Relaxed structures: In3AlN4

One point defect at a time was put into In3AlN4: N vacancy (site 1 of 4); N vacancy (site 3 of 4); In vacancy (site 2 of 3). The perfect cell has 32 atoms. Its lattice was held, and the atoms relaxed.

In3AlN4 (Pm), relaxed in PBE (VASP):
{"group": "Pm", "cell": {"a": 5.61, "b": 3.449, "c": 6.021, "beta": 90.22}, "sites": [["Al", "1a", 0.0022, 0, 0.8352], ["In", "1a", 0.5015, 0, 0.1568], ["In", "1b", 0.5012, 0.5, 0.6752], ["In", "1b", 0.9999, 0.5, 0.3349], ["N", "1a", 0.3412, 0, 0.8305], ["N", "1a", 0.89, 0, 0.1361], ["N", "1b", 0.3867, 0.5, 0.3361], ["N", "1b", 0.8972, 0.5, 0.6953]]}

A neutral N vacancy (site 1 of 4) in In3AlN4 (Pm), 32-atom cell, relaxed in PBE (VASP):
31
Lattice="-5.598 0 6.0102 5.6212 0 6.0319 -5.6096 6.8983 -0.0108" pbc="T T T"
Al 0.036 0.098 1.005
N -3.731 3.475 1.023
N -0.616 1.725 1.859
In -2.836 1.725 1.952
In -2.795 5.194 1.971
N -3.498 1.725 3.971
In 0.008 1.725 4.03
N 2.148 1.725 4.042
In -5.599 5.153 3.971
N -3.431 5.176 4.009
In -2.836 0.02 5.086
In 2.848 0.003 5.092
In -2.836 3.429 5.086
N -6.192 3.439 5.202
N -0.646 3.467 5.199
N -6.256 6.88 5.188
Al 0.088 3.833 6.866
Al -5.521 6.515 6.856
Al -5.562 3.351 7.016
N -3.719 6.872 7.044
N -3.65 0.056 7.083
N -3.65 3.393 7.083
N -6.18 5.042 7.84
N -0.57 5.305 7.851
In -2.784 5.153 7.992
In -2.587 1.725 8.059
In -0.069 1.725 9.924
In -5.587 5.195 9.992
N -3.419 5.171 10.03
In -2.75 3.446 11.102
N -0.571 0.01 11.234

A neutral N vacancy (site 3 of 4) in In3AlN4 (Pm), 32-atom cell, relaxed in PBE (VASP) (doubtful: the result may have an error that comes from the set-up or the analysis):
31
Lattice="-5.598 0 6.0102 5.6212 0 6.0319 -5.6096 6.8983 -0.0108" pbc="T T T"
N -3.698 3.451 1.005
Al 0.082 0 1.329
In -2.828 1.716 1.946
N -0.588 1.716 1.854
In -2.772 5.156 1.935
N -3.475 1.712 3.992
N 2.184 1.715 3.987
In -5.592 5.136 4.047
N -3.426 5.184 3.976
In 0.018 1.762 4.058
In 2.959 0 5.028
In -2.786 0 5.063
In -2.802 3.446 5.057
N -0.618 0 5.184
N -6.224 3.371 5.183
N -0.615 3.528 5.193
N -3.693 0 7.037
Al 0.042 0 6.974
N 1.96 0 6.974
Al -5.581 3.426 6.994
N -3.686 3.447 7.026
Al 0.029 3.472 7.005
N -0.551 1.732 7.799
N -6.16 5.167 7.788
N -0.577 5.183 7.875
In -2.76 1.742 7.957
In -2.816 5.182 7.967
In -0.03 1.609 10.005
N -3.463 5.186 10.013
In -5.64 5.289 9.994
In -2.791 3.452 11.078

A neutral In vacancy (site 2 of 3) in In3AlN4 (Pm), 32-atom cell, spin-polarized, relaxed in PBE (VASP):
31
Lattice="-5.598 0 6.0102 5.6212 0 6.0319 -5.6096 6.8983 -0.0108" pbc="T T T"
Al 0.016 0 1.035
N -3.692 3.466 1.01
N -0.57 1.717 1.846
In -2.78 1.723 1.894
In -2.791 5.19 1.96
In 0.015 1.69 4.042
N -3.429 1.756 3.957
N 2.149 1.762 3.975
N -3.461 5.136 3.964
In -5.594 5.209 4.032
In -2.846 0 5.04
In -2.772 3.479 5.078
N -0.667 0 5.216
N -0.603 3.443 5.207
N -6.213 3.455 5.196
N -3.679 0 7.032
Al -0.019 0 7.011
Al -5.583 3.436 7.009
N -3.68 3.432 7.032
Al 0.027 3.462 7.019
N 1.856 0 7.169
N -0.574 1.738 7.849
N -6.184 5.16 7.838
In -2.769 5.176 7.915
N -0.558 5.181 7.868
In -2.78 1.708 7.981
In 0 1.748 10.006
N -3.417 5.142 9.978
In -5.609 5.15 9.995
In -2.761 3.42 11.099
N -0.348 0 11.211
